Relaxed structures: PtPd2

The Pd and Pt atoms of PtPd2 were arranged in different patterns on the sites that they share. All patterns used one cell of 6 atoms, and the atoms and the lattice relaxed.

PtPd2 (Fmmm), relaxed in PBE (VASP):
{"group": "Fmmm", "cell": {"a": 3.945, "b": 3.949, "c": 11.835}, "sites": [["Pd", "8i", 0, 0, 0.1668], ["Pt", "4b", 0, 0, 0.5]]}

PtPd2 (Cmmm), relaxed in PBE (VASP):
{"group": "Cmmm", "cell": {"a": 3.952, "b": 11.815, "c": 3.945}, "sites": [["Pd", "2a", 0, 0, 0], ["Pd", "2c", 0, 0.5, 0.5], ["Pd", "4i", 0, 0.3328, 0], ["Pt", "4j", 0, 0.1664, 0.5]]}

PtPd2 (Cmcm), relaxed in PBE (VASP):
{"group": "Cmcm", "cell": {"a": 3.971, "b": 11.805, "c": 3.93}, "sites": [["Pd", "4c", 0, 0.2487, 0.75], ["Pd", "4c", 0, 0.416, 0.25], ["Pt", "4c", 0, 0.0825, 0.25]]}
